Relaxed structures: PbCd3Se2Te2

One point defect at a time was put into PbCd3Se2Te2: Cd vacancy (site 1 of 3); Te-on-Cd antisite (site 3 of 3); Te-on-Pb antisite. The perfect cell has 32 atoms. Its lattice was held, and the atoms relaxed.

PbCd3Se2Te2 (Pm), relaxed in HSE06:
{"group": "Pm", "cell": {"a": 7.616, "b": 4.592, "c": 8.378, "beta": 112.17}, "sites": [["Cd", "1a", 0.5105, 0, 0.5004], ["Cd", "1a", 0.9986, 0, 0.0125], ["Cd", "1b", 0.0247, 0.5, 0.4976], ["Pb", "1b", 0.4232, 0.5, 0.9685], ["Se", "1a", 0.3755, 0, 0.158], ["Se", "1b", 0.3974, 0.5, 0.5925], ["Te", "1a", 0.9138, 0, 0.6439], ["Te", "1b", 0.8564, 0.5, 0.1266]]}

PbCd3Se2Te2 (Pm), relaxed in PBEsol:
{"group": "Pm", "cell": {"a": 7.396, "b": 4.536, "c": 8.302, "beta": 113.54}, "sites": [["Cd", "1a", 0.5278, 0, 0.5098], ["Cd", "1a", 0.9947, 0, 0.0203], ["Cd", "1b", 0.0249, 0.5, 0.4849], ["Pb", "1b", 0.3814, 0.5, 0.9517], ["Se", "1a", 0.3831, 0, 0.1649], ["Se", "1b", 0.4119, 0.5, 0.599], ["Te", "1a", 0.9411, 0, 0.6537], ["Te", "1b", 0.8352, 0.5, 0.1156]]}

PbCd3Se2Te2 (Pm), relaxed in r2SCAN:
{"group": "Pm", "cell": {"a": 7.542, "b": 4.584, "c": 8.389, "beta": 112.86}, "sites": [["Cd", "1a", 0.0249, 0, 0.4917], ["Cd", "1b", 0.518, 0.5, 0.505], ["Cd", "1b", 0.9963, 0.5, 0.0149], ["Pb", "1a", 0.4055, 0, 0.962], ["Se", "1a", 0.4038, 0, 0.5948], ["Se", "1b", 0.3784, 0.5, 0.1621], ["Te", "1a", 0.8471, 0, 0.1216], ["Te", "1b", 0.926, 0.5, 0.6478]]}

A neutral Cd vacancy (site 1 of 3) in PbCd3Se2Te2 (Pm), 32-atom cell, relaxed in HSE06:
31
Lattice="0 -9.1834 0 4.7695 -4.5917 7.5692 -10.4488 0 8.1949" pbc="T T T"
Cd 0.108 -4.789 0.216
Te -1.188 -2.449 1.045
Te -0.408 -7.547 1.116
Cd -1.115 -6.957 3.923
Cd -1.299 -2.41 3.86
Cd 2.35 -9.059 4.133
Te -2.609 -9.229 4.856
Se 1.332 -6.692 4.868
Te -2.63 -4.708 4.888
Se 1.167 -11.421 4.973
Cd -2.971 -9.268 7.686
Pb 0.704 -6.919 7.721
Cd -3 -4.542 7.731
Pb -7.342 -2.029 7.708
Pb 1.171 -11.494 7.913
Pb -7.154 -6.738 7.861
Te -4.452 -2.264 8.735
Se -0.529 -9.438 8.772
Te -4.243 -6.921 8.786
Se -0.515 -4.38 8.778
Se -7.859 -4.348 9.335
Se -8.539 -8.687 9.654
Cd -0.543 -9.275 11.473
Cd -0.547 -4.577 11.501
Cd -4.208 -11.562 11.632
Cd -4.215 -6.864 11.673
Cd -7.895 -4.407 12.15
Se -1.657 -11.503 12.393
Se -1.617 -6.946 12.383
Te -5.358 -9.238 12.967
Te -5.249 -4.606 12.986

A neutral Cd vacancy (site 1 of 3) in PbCd3Se2Te2 (Pm), 32-atom cell, relaxed in PBEsol:
31
Lattice="0 -9.0721 0 4.5098 -4.536 7.3652 -10.2585 0 8.2125" pbc="T T T"
Cd 0.112 -4.97 0.383
Te -0.903 -2.453 1.007
Te -0.464 -7.659 1.109
Cd -1.213 -2.379 3.811
Cd -1.157 -6.92 3.87
Cd 2.356 -9.018 4.124
Te -2.581 -9.164 4.778
Se 1.28 -6.684 4.807
Te -2.566 -4.632 4.795
Se 1.182 -11.306 4.972
Cd -3.14 -9.21 7.558
Pb 0.662 -6.72 7.614
Cd -3.232 -4.36 7.584
Pb -7.196 -6.711 7.676
Pb -8.008 -2.053 7.803
Pb 1.049 -11.297 7.866
Se -0.648 -9.201 8.524
Te -4.303 -6.812 8.604
Se -0.733 -4.229 8.564
Te -4.759 -2.177 8.577
Se -7.69 -4.444 9.462
Se -8.296 -8.706 9.656
Cd -0.709 -9.007 11.195
Cd -0.746 -4.507 11.229
Cd -4.205 -11.342 11.349
Cd -4.218 -6.716 11.44
Se -1.696 -11.273 12.156
Se -1.702 -6.78 12.214
Cd -7.786 -4.415 12.163
Te -5.186 -9.085 12.938
Te -5.114 -4.475 12.894

A neutral Cd vacancy (site 1 of 3) in PbCd3Se2Te2 (Pm), 32-atom cell, relaxed in r2SCAN:
31
Lattice="0 -9.1671 0 4.6595 -4.5836 7.5096 -10.4053 0 8.2549" pbc="T T T"
Cd 0.053 -4.826 0.258
Te -1.247 -2.459 1.024
Te -0.441 -7.603 1.076
Cd -1.312 -2.407 3.842
Cd -1.105 -6.958 3.876
Cd 2.343 -9.06 4.112
Se 1.341 -6.683 4.813
Te -2.574 -9.211 4.875
Te -2.585 -4.711 4.908
Se 1.149 -11.391 4.97
Pb 0.53 -6.903 7.625
Cd -3.037 -9.254 7.687
Cd -3.065 -4.496 7.738
Pb -7.214 -6.724 7.85
Pb -7.501 -2.031 7.754
Pb 1.122 -11.455 7.913
Te -4.549 -2.237 8.736
Se -0.597 -9.423 8.775
Te -4.295 -6.893 8.768
Se -0.572 -4.354 8.77
Se -7.878 -4.353 9.435
Se -8.474 -8.74 9.684
Cd -0.607 -9.229 11.464
Cd -0.62 -4.573 11.481
Cd -4.237 -11.525 11.606
Cd -4.251 -6.834 11.642
Cd -7.884 -4.382 12.204
Se -1.692 -11.472 12.385
Se -1.664 -6.918 12.361
Te -5.327 -9.21 13.011
Te -5.227 -4.581 13.021

A neutral Te-on-Cd antisite (site 3 of 3) in PbCd3Se2Te2 (Pm), 32-atom cell, relaxed in HSE06:
32
Lattice="0 -9.1834 0 4.7695 -4.5917 7.5692 -10.4488 0 8.1949" pbc="T T T"
Te -0.996 -7.578 3.345
Cd -1.384 -2.39 4.032
Cd -5.086 -9.127 4.22
Cd -5.006 -4.53 4.266
Se 1.301 -6.993 4.377
Se 1.235 -2.307 4.573
Se -6.257 -6.837 4.922
Te -2.419 -4.663 5.327
Te -2.477 -9.278 5.38
Pb 0.309 -11.396 7.502
Pb 0.309 -6.806 7.514
Cd 4.678 -8.978 7.611
Cd 4.686 -4.707 7.599
Pb -7.134 -6.869 7.842
Pb -7.082 -2.299 7.818
Te 3.335 -11.436 8.073
Cd -2.882 -4.381 8.064
Cd -2.892 -9.096 8.245
Te 3.173 -6.842 8.681
Te -4.293 -6.749 8.942
Te -4.325 -11.378 9.108
Se -0.388 -9.062 9.137
Se -0.393 -4.533 9.114
Se -8.09 -9.214 9.265
Se -8.122 -4.564 9.308
Cd -4.04 -6.865 11.754
Cd -4.074 -11.491 11.944
Cd -7.947 -9.334 11.906
Cd -8.061 -4.52 11.939
Se -1.493 -6.833 12.444
Te -5.402 -4.651 12.932
Te -5.327 -9.124 12.959

A neutral Te-on-Cd antisite (site 3 of 3) in PbCd3Se2Te2 (Pm), 32-atom cell, relaxed in PBEsol:
32
Lattice="0 -9.0721 0 4.5098 -4.536 7.3652 -10.2585 0 8.2125" pbc="T T T"
Cd -0.093 -4.318 0.134
Cd -0.092 -0.082 0.195
Te -1.069 -7.416 3.18
Cd -1.362 -2.314 3.846
Cd -4.902 -9.114 4.257
Se 1.201 -6.802 4.314
Cd -4.807 -4.602 4.27
Se 1.212 -11.272 4.511
Se -6.019 -2.324 4.938
Se -6.047 -6.843 4.958
Te -2.224 -4.58 5.332
Te -2.32 -9.157 5.398
Pb -0.096 -6.765 7.207
Pb -0.118 -11.306 7.254
Te 3.003 -11.27 7.729
Pb -7.285 -6.748 7.715
Pb -7.269 -2.222 7.665
Cd -2.976 -4.338 8.027
Cd -3.018 -9.034 8.211
Te 2.827 -6.753 8.392
Te -4.41 -6.678 8.775
Te -4.496 -11.273 8.958
Se -0.503 -9.016 8.994
Se -0.488 -4.538 8.987
Se -7.901 -9.031 9.323
Se -7.933 -4.462 9.343
Cd -4.02 -6.791 11.525
Cd -4.104 -11.383 11.731
Cd -7.801 -9.1 11.941
Cd -7.881 -4.4 11.953
Te -5.184 -9.007 12.897
Te -5.259 -4.631 12.904

A neutral Te-on-Cd antisite (site 3 of 3) in PbCd3Se2Te2 (Pm), 32-atom cell, relaxed in r2SCAN:
32
Lattice="0 -9.1671 0 4.6595 -4.5836 7.5096 -10.4053 0 8.2549" pbc="T T T"
Cd -0.093 -4.375 0.077
Cd -0.086 -0.104 0.085
Te -1.011 -7.544 3.301
Cd -1.393 -2.368 3.965
Cd -5.028 -9.16 4.268
Cd -4.929 -4.588 4.298
Se 1.279 -6.927 4.385
Se 1.216 -2.258 4.546
Se -6.172 -2.296 4.925
Se -6.187 -6.869 4.954
Te -2.427 -9.263 5.417
Te -2.34 -4.641 5.365
Pb 0.119 -11.402 7.428
Pb 0.12 -6.814 7.434
Pb -7.234 -6.828 7.829
Pb -7.204 -2.266 7.798
Te 3.186 -11.408 7.964
Cd -2.948 -4.369 8.085
Cd -2.973 -9.099 8.273
Te 3.019 -6.829 8.585
Te -4.374 -6.738 8.914
Te -4.438 -11.369 9.086
Se -0.456 -9.089 9.125
Se -0.456 -4.549 9.113
Se -8.046 -9.15 9.348
Se -8.08 -4.527 9.391
Cd -4.051 -6.863 11.71
Cd -4.113 -11.487 11.908
Cd -7.913 -9.262 11.986
Cd -8.023 -4.474 12.022
Te -5.287 -9.108 13.001
Te -5.365 -4.661 12.981

A neutral Te-on-Pb antisite in PbCd3Se2Te2 (Pm), 32-atom cell, relaxed in HSE06:
32
Lattice="0 -9.1834 0 4.7695 -4.5917 7.5692 -10.4488 0 8.1949" pbc="T T T"
Cd 0.132 -9.236 0.222
Cd 0.132 -4.539 0.222
Te -1.262 -2.296 1.035
Te -1.291 -6.888 1.052
Cd -1.081 -2.296 3.807
Cd -1.24 -6.888 3.947
Se 1.424 -11.479 4.737
Se 1.29 -6.888 4.714
Te -2.503 -9.237 4.977
Te -2.503 -4.538 4.977
Pb 0.666 -11.479 7.523
Te -0.05 -6.888 7.568
Cd -3.09 -9.189 7.773
Pb -7.158 -6.888 7.801
Cd -3.09 -4.586 7.773
Pb -7.252 -2.296 7.882
Se -0.637 -9.041 8.885
Te -4.339 -6.888 8.875
Se -0.637 -4.734 8.885
Te -4.382 -2.296 8.863
Se -7.864 -9.109 9.456
Se -7.864 -4.666 9.456
Cd -0.389 -9.114 11.609
Cd -0.389 -4.661 11.609
Cd -4.067 -11.479 11.741
Cd -4.103 -6.888 11.766
Cd -7.923 -9.108 12.142
Cd -7.923 -4.667 12.142
Se -1.465 -11.479 12.228
Se -1.546 -6.888 12.47
Te -5.231 -9.196 13.045
Te -5.231 -4.579 13.045

A neutral Te-on-Pb antisite in PbCd3Se2Te2 (Pm), 32-atom cell, relaxed in PBEsol:
32
Lattice="0 -9.0721 0 4.5098 -4.536 7.3652 -10.2585 0 8.2125" pbc="T T T"
Cd 0.103 -9.063 0.262
Cd 0.103 -4.546 0.262
Cd -1.073 -2.268 3.623
Cd -1.29 -6.804 3.842
Cd -4.999 -4.449 4.129
Cd -4.999 -0.087 4.129
Se 1.393 -11.34 4.574
Se 1.198 -6.804 4.717
Te -2.355 -9.16 4.989
Te -2.355 -4.448 4.989
Se -6.164 -2.268 5.002
Pb 0.276 -11.34 7.233
Te -0.225 -6.804 7.435
Cd -3.132 -9.115 7.734
Pb -7.207 -6.804 7.652
Cd -3.132 -4.493 7.734
Pb -7.444 -2.268 7.798
Te 3.213 -6.804 8.251
Te 3.096 -11.34 8.378
Te -4.378 -6.804 8.715
Te -4.519 -2.268 8.718
Se -0.7 -8.987 8.815
Se -0.7 -4.621 8.815
Se -7.713 -8.966 9.447
Se -7.713 -4.642 9.447
Cd -4.122 -11.34 11.509
Cd -4.156 -6.804 11.537
Se -1.545 -11.34 12.081
Cd -7.825 -8.976 12.096
Cd -7.825 -4.632 12.096
Te -5.15 -9.089 12.935
Te -5.15 -4.519 12.935

A neutral Te-on-Pb antisite in PbCd3Se2Te2 (Pm), 32-atom cell, relaxed in r2SCAN:
32
Lattice="0 -9.1671 0 4.6595 -4.5836 7.5096 -10.4053 0 8.2549" pbc="T T T"
Cd 0.115 -9.192 0.232
Cd 0.115 -4.558 0.232
Cd -1.071 -2.292 3.741
Cd -1.275 -6.875 3.925
Cd -5.116 -4.506 4.106
Cd -5.116 -0.077 4.106
Se 1.418 -11.459 4.686
Se 1.248 -6.875 4.73
Te -2.454 -9.242 4.998
Te -2.454 -4.509 4.998
Pb 0.489 -11.459 7.431
Te -0.148 -6.875 7.559
Cd -3.127 -9.185 7.779
Pb -7.207 -6.875 7.795
Cd -3.127 -4.565 7.779
Pb -7.347 -2.292 7.902
Te 3.386 -6.875 8.491
Te 3.304 -11.459 8.555
Te -4.45 -2.292 8.848
Se -0.682 -9.052 8.905
Te -4.375 -6.875 8.853
Se -0.682 -4.698 8.905
Se -7.842 -9.076 9.515
Se -7.842 -4.674 9.515
Cd -4.116 -11.459 11.702
Cd -4.157 -6.875 11.727
Se -1.515 -11.459 12.221
Cd -7.92 -9.081 12.192
Cd -7.92 -4.669 12.192
Se -1.614 -6.875 12.483
Te -5.226 -9.182 13.064
Te -5.226 -4.569 13.064
